Relaxed structures: Sc3TiSn2N2

Biaxial strain was applied to Sc3TiSn2N2 in the (0001) plane. Positive strain is tensile. The atoms and the rest of the lattice relaxed, so that the only stress is the imposed one.

Sc3TiSn2N2 (P3m1), relaxed in PBEsol:
{"group": "P3m1", "cell": {"a": 3.215, "c": 14.156}, "sites": [["N", "1c", "2/3", "1/3", 0.4265], ["N", "1c", "2/3", "1/3", 0.9166], ["Sc", "1a", 0, 0, 0.3434], ["Sc", "1a", 0, 0, 0.9996], ["Sc", "1b", "1/3", "2/3", 0.5105], ["Sn", "1a", 0, 0, 0.6817], ["Sn", "1b", "1/3", "2/3", 0.1719], ["Ti", "1b", "1/3", "2/3", 0.8424]]}

Sc3TiSn2N2 (P3m1), relaxed in r2SCAN+D3(BJ)-ATM:
{"group": "P3m1", "cell": {"a": 3.234, "c": 14.175}, "sites": [["N", "1c", "2/3", "1/3", 0.4263], ["N", "1c", "2/3", "1/3", 0.9171], ["Sc", "1a", 0, 0, 0], ["Sc", "1a", 0, 0, 0.3429], ["Sc", "1b", "1/3", "2/3", 0.5109], ["Sn", "1a", 0, 0, 0.6817], ["Sn", "1b", "1/3", "2/3", 0.1719], ["Ti", "1b", "1/3", "2/3", 0.8419]]}

Sc3TiSn2N2 (P3m1), relaxed in HSE06:
{"group": "P3m1", "cell": {"a": 3.235, "c": 14.18}, "sites": [["N", "1c", "2/3", "1/3", 0.4264], ["N", "1c", "2/3", "1/3", 0.9167], ["Sc", "1a", 0, 0, 0.3433], ["Sc", "1a", 0, 0, 0.9994], ["Sc", "1b", "1/3", "2/3", 0.5112], ["Sn", "1a", 0, 0, 0.6821], ["Sn", "1b", "1/3", "2/3", 0.1718], ["Ti", "1b", "1/3", "2/3", 0.8418]]}

Sc3TiSn2N2 (P3m1), -1.6% biaxial strain in the (0001) plane, relaxed in r2SCAN:
{"group": "P3m1", "cell": {"a": 3.194, "c": 14.335}, "sites": [["N", "1c", "2/3", "1/3", 0.4263], ["N", "1c", "2/3", "1/3", 0.9171], ["Sc", "1a", 0, 0, 0.0002], ["Sc", "1a", 0, 0, 0.343], ["Sc", "1b", "1/3", "2/3", 0.5108], ["Sn", "1a", 0, 0, 0.6816], ["Sn", "1b", "1/3", "2/3", 0.172], ["Ti", "1b", "1/3", "2/3", 0.8418]]}

Sc3TiSn2N2 (P3m1), -1.6% biaxial strain in the (0001) plane, relaxed in PBEsol:
{"group": "P3m1", "cell": {"a": 3.163, "c": 14.27}, "sites": [["N", "1c", "2/3", "1/3", 0.4265], ["N", "1c", "2/3", "1/3", 0.9167], ["Sc", "1a", 0, 0, 0.0001], ["Sc", "1a", 0, 0, 0.3432], ["Sc", "1b", "1/3", "2/3", 0.5107], ["Sn", "1a", 0, 0, 0.6816], ["Sn", "1b", "1/3", "2/3", 0.1719], ["Ti", "1b", "1/3", "2/3", 0.842]]}

Sc3TiSn2N2 (P3m1), -1.6% biaxial strain in the (0001) plane, relaxed in r2SCAN+D3(BJ)-ATM:
{"group": "P3m1", "cell": {"a": 3.182, "c": 14.287}, "sites": [["N", "1c", "2/3", "1/3", 0.4263], ["N", "1c", "2/3", "1/3", 0.9172], ["Sc", "1a", 0, 0, 0.0005], ["Sc", "1a", 0, 0, 0.3427], ["Sc", "1b", "1/3", "2/3", 0.511], ["Sn", "1a", 0, 0, 0.6815], ["Sn", "1b", "1/3", "2/3", 0.1719], ["Ti", "1b", "1/3", "2/3", 0.8416]]}

Sc3TiSn2N2 (P3m1), -1.6% biaxial strain in the (0001) plane, relaxed in HSE06:
{"group": "P3m1", "cell": {"a": 3.183, "c": 14.284}, "sites": [["N", "1c", "2/3", "1/3", 0.4263], ["N", "1c", "2/3", "1/3", 0.9168], ["Sc", "1a", 0, 0, 0.3432], ["Sc", "1a", 0, 0, 0.9999], ["Sc", "1b", "1/3", "2/3", 0.5113], ["Sn", "1a", 0, 0, 0.682], ["Sn", "1b", "1/3", "2/3", 0.1717], ["Ti", "1b", "1/3", "2/3", 0.8414]]}

Sc3TiSn2N2 (P3m1), -0.8% biaxial strain in the (0001) plane, relaxed in r2SCAN:
{"group": "P3m1", "cell": {"a": 3.22, "c": 14.279}, "sites": [["N", "1c", "2/3", "1/3", 0.4263], ["N", "1c", "2/3", "1/3", 0.9171], ["Sc", "1a", 0, 0, 0.3431], ["Sc", "1a", 0, 0, 0.9999], ["Sc", "1b", "1/3", "2/3", 0.5107], ["Sn", "1a", 0, 0, 0.6817], ["Sn", "1b", "1/3", "2/3", 0.1719], ["Ti", "1b", "1/3", "2/3", 0.8419]]}

Sc3TiSn2N2 (P3m1), -0.8% biaxial strain in the (0001) plane, relaxed in PBEsol:
{"group": "P3m1", "cell": {"a": 3.189, "c": 14.212}, "sites": [["N", "1c", "2/3", "1/3", 0.4265], ["N", "1c", "2/3", "1/3", 0.9167], ["Sc", "1a", 0, 0, 0.3433], ["Sc", "1a", 0, 0, 0.9999], ["Sc", "1b", "1/3", "2/3", 0.5106], ["Sn", "1a", 0, 0, 0.6817], ["Sn", "1b", "1/3", "2/3", 0.1719], ["Ti", "1b", "1/3", "2/3", 0.8422]]}

Sc3TiSn2N2 (P3m1), -0.8% biaxial strain in the (0001) plane, relaxed in r2SCAN+D3(BJ)-ATM:
{"group": "P3m1", "cell": {"a": 3.208, "c": 14.231}, "sites": [["N", "1c", "2/3", "1/3", 0.4263], ["N", "1c", "2/3", "1/3", 0.9171], ["Sc", "1a", 0, 0, 0.0002], ["Sc", "1a", 0, 0, 0.3428], ["Sc", "1b", "1/3", "2/3", 0.511], ["Sn", "1a", 0, 0, 0.6816], ["Sn", "1b", "1/3", "2/3", 0.1719], ["Ti", "1b", "1/3", "2/3", 0.8417]]}

Sc3TiSn2N2 (P3m1), -0.8% biaxial strain in the (0001) plane, relaxed in HSE06:
{"group": "P3m1", "cell": {"a": 3.209, "c": 14.231}, "sites": [["N", "1c", "2/3", "1/3", 0.4264], ["N", "1c", "2/3", "1/3", 0.9167], ["Sc", "1a", 0, 0, 0.3432], ["Sc", "1a", 0, 0, 0.9997], ["Sc", "1b", "1/3", "2/3", 0.5113], ["Sn", "1a", 0, 0, 0.6821], ["Sn", "1b", "1/3", "2/3", 0.1717], ["Ti", "1b", "1/3", "2/3", 0.8416]]}

Sc3TiSn2N2 (P3m1), +0.8% biaxial strain in the (0001) plane, relaxed in r2SCAN:
{"group": "P3m1", "cell": {"a": 3.272, "c": 14.169}, "sites": [["N", "1c", "2/3", "1/3", 0.4264], ["N", "1c", "2/3", "1/3", 0.917], ["Sc", "1a", 0, 0, 0.3432], ["Sc", "1a", 0, 0, 0.9995], ["Sc", "1b", "1/3", "2/3", 0.5107], ["Sn", "1a", 0, 0, 0.6818], ["Sn", "1b", "1/3", "2/3", 0.1719], ["Ti", "1b", "1/3", "2/3", 0.8422]]}

Sc3TiSn2N2 (P3m1), +0.8% biaxial strain in the (0001) plane, relaxed in PBEsol:
{"group": "P3m1", "cell": {"a": 3.24, "c": 14.101}, "sites": [["N", "1c", "2/3", "1/3", 0.4265], ["N", "1c", "2/3", "1/3", 0.9166], ["Sc", "1a", 0, 0, 0.3435], ["Sc", "1a", 0, 0, 0.9994], ["Sc", "1b", "1/3", "2/3", 0.5105], ["Sn", "1a", 0, 0, 0.6818], ["Sn", "1b", "1/3", "2/3", 0.1719], ["Ti", "1b", "1/3", "2/3", 0.8425]]}

Sc3TiSn2N2 (P3m1), +0.8% biaxial strain in the (0001) plane, relaxed in r2SCAN+D3(BJ)-ATM:
{"group": "P3m1", "cell": {"a": 3.26, "c": 14.119}, "sites": [["N", "1c", "2/3", "1/3", 0.4264], ["N", "1c", "2/3", "1/3", 0.917], ["Sc", "1a", 0, 0, 0.343], ["Sc", "1a", 0, 0, 0.9998], ["Sc", "1b", "1/3", "2/3", 0.5109], ["Sn", "1a", 0, 0, 0.6817], ["Sn", "1b", "1/3", "2/3", 0.1719], ["Ti", "1b", "1/3", "2/3", 0.842]]}

Sc3TiSn2N2 (P3m1), +0.8% biaxial strain in the (0001) plane, relaxed in HSE06:
{"group": "P3m1", "cell": {"a": 3.261, "c": 14.129}, "sites": [["N", "1c", "2/3", "1/3", 0.4265], ["N", "1c", "2/3", "1/3", 0.9166], ["Sc", "1a", 0, 0, 0.3433], ["Sc", "1a", 0, 0, 0.9992], ["Sc", "1b", "1/3", "2/3", 0.5111], ["Sn", "1a", 0, 0, 0.6822], ["Sn", "1b", "1/3", "2/3", 0.1718], ["Ti", "1b", "1/3", "2/3", 0.842]]}

Sc3TiSn2N2 (P3m1), +1.6% biaxial strain in the (0001) plane, relaxed in r2SCAN:
{"group": "P3m1", "cell": {"a": 3.298, "c": 14.114}, "sites": [["N", "1c", "2/3", "1/3", 0.4265], ["N", "1c", "2/3", "1/3", 0.9169], ["Sc", "1a", 0, 0, 0.3433], ["Sc", "1a", 0, 0, 0.9993], ["Sc", "1b", "1/3", "2/3", 0.5107], ["Sn", "1a", 0, 0, 0.6819], ["Sn", "1b", "1/3", "2/3", 0.1719], ["Ti", "1b", "1/3", "2/3", 0.8423]]}

Sc3TiSn2N2 (P3m1), +1.6% biaxial strain in the (0001) plane, relaxed in PBEsol:
{"group": "P3m1", "cell": {"a": 3.266, "c": 14.046}, "sites": [["N", "1c", "2/3", "1/3", 0.4266], ["N", "1c", "2/3", "1/3", 0.9166], ["Sc", "1a", 0, 0, 0.3436], ["Sc", "1a", 0, 0, 0.9992], ["Sc", "1b", "1/3", "2/3", 0.5104], ["Sn", "1a", 0, 0, 0.6819], ["Sn", "1b", "1/3", "2/3", 0.1719], ["Ti", "1b", "1/3", "2/3", 0.8426]]}

Sc3TiSn2N2 (P3m1), +1.6% biaxial strain in the (0001) plane, relaxed in r2SCAN+D3(BJ)-ATM:
{"group": "P3m1", "cell": {"a": 3.286, "c": 14.063}, "sites": [["N", "1c", "2/3", "1/3", 0.4265], ["N", "1c", "2/3", "1/3", 0.9169], ["Sc", "1a", 0, 0, 0.3431], ["Sc", "1a", 0, 0, 0.9996], ["Sc", "1b", "1/3", "2/3", 0.5109], ["Sn", "1a", 0, 0, 0.6818], ["Sn", "1b", "1/3", "2/3", 0.1718], ["Ti", "1b", "1/3", "2/3", 0.8421]]}

Sc3TiSn2N2 (P3m1), +1.6% biaxial strain in the (0001) plane, relaxed in HSE06:
{"group": "P3m1", "cell": {"a": 3.287, "c": 14.079}, "sites": [["N", "1c", "2/3", "1/3", 0.4266], ["N", "1c", "2/3", "1/3", 0.9165], ["Sc", "1a", 0, 0, 0.3434], ["Sc", "1a", 0, 0, 0.999], ["Sc", "1b", "1/3", "2/3", 0.511], ["Sn", "1a", 0, 0, 0.6823], ["Sn", "1b", "1/3", "2/3", 0.1717], ["Ti", "1b", "1/3", "2/3", 0.8421]]}

Sc3TiSn2N2 (P3m1), +1.6% biaxial strain in the (0001) plane, other dimensions held, relaxed in r2SCAN:
{"group": "P3m1", "cell": {"a": 3.298, "c": 14.224}, "sites": [["N", "1c", "2/3", "1/3", 0.4265], ["N", "1c", "2/3", "1/3", 0.9169], ["Sc", "1a", 0, 0, 0.3436], ["Sc", "1a", 0, 0, 0.999], ["Sc", "1b", "1/3", "2/3", 0.5104], ["Sn", "1a", 0, 0, 0.682], ["Sn", "1b", "1/3", "2/3", 0.1719], ["Ti", "1b", "1/3", "2/3", 0.8425]]}

Sc3TiSn2N2 (P3m1), +1.6% biaxial strain in the (0001) plane, other dimensions held, relaxed in PBEsol:
{"group": "P3m1", "cell": {"a": 3.266, "c": 14.156}, "sites": [["N", "1c", "2/3", "1/3", 0.4266], ["N", "1c", "2/3", "1/3", 0.9165], ["Sc", "1a", 0, 0, 0.344], ["Sc", "1a", 0, 0, 0.9989], ["Sc", "1b", "1/3", "2/3", 0.5101], ["Sn", "1a", 0, 0, 0.682], ["Sn", "1b", "1/3", "2/3", 0.1718], ["Ti", "1b", "1/3", "2/3", 0.8428]]}

Sc3TiSn2N2 (P3m1), +1.6% biaxial strain in the (0001) plane, other dimensions held, relaxed in r2SCAN+D3(BJ)-ATM:
{"group": "P3m1", "cell": {"a": 3.286, "c": 14.175}, "sites": [["N", "1c", "2/3", "1/3", 0.4265], ["N", "1c", "2/3", "1/3", 0.9169], ["Sc", "1a", 0, 0, 0.3434], ["Sc", "1a", 0, 0, 0.9993], ["Sc", "1b", "1/3", "2/3", 0.5106], ["Sn", "1a", 0, 0, 0.6819], ["Sn", "1b", "1/3", "2/3", 0.1718], ["Ti", "1b", "1/3", "2/3", 0.8423]]}

Sc3TiSn2N2 (P3m1), +1.6% biaxial strain in the (0001) plane, other dimensions held, relaxed in HSE06:
{"group": "P3m1", "cell": {"a": 3.287, "c": 14.18}, "sites": [["N", "1c", "2/3", "1/3", 0.4266], ["N", "1c", "2/3", "1/3", 0.9165], ["Sc", "1a", 0, 0, 0.3437], ["Sc", "1a", 0, 0, 0.9987], ["Sc", "1b", "1/3", "2/3", 0.5108], ["Sn", "1a", 0, 0, 0.6824], ["Sn", "1b", "1/3", "2/3", 0.1718], ["Ti", "1b", "1/3", "2/3", 0.8423]]}
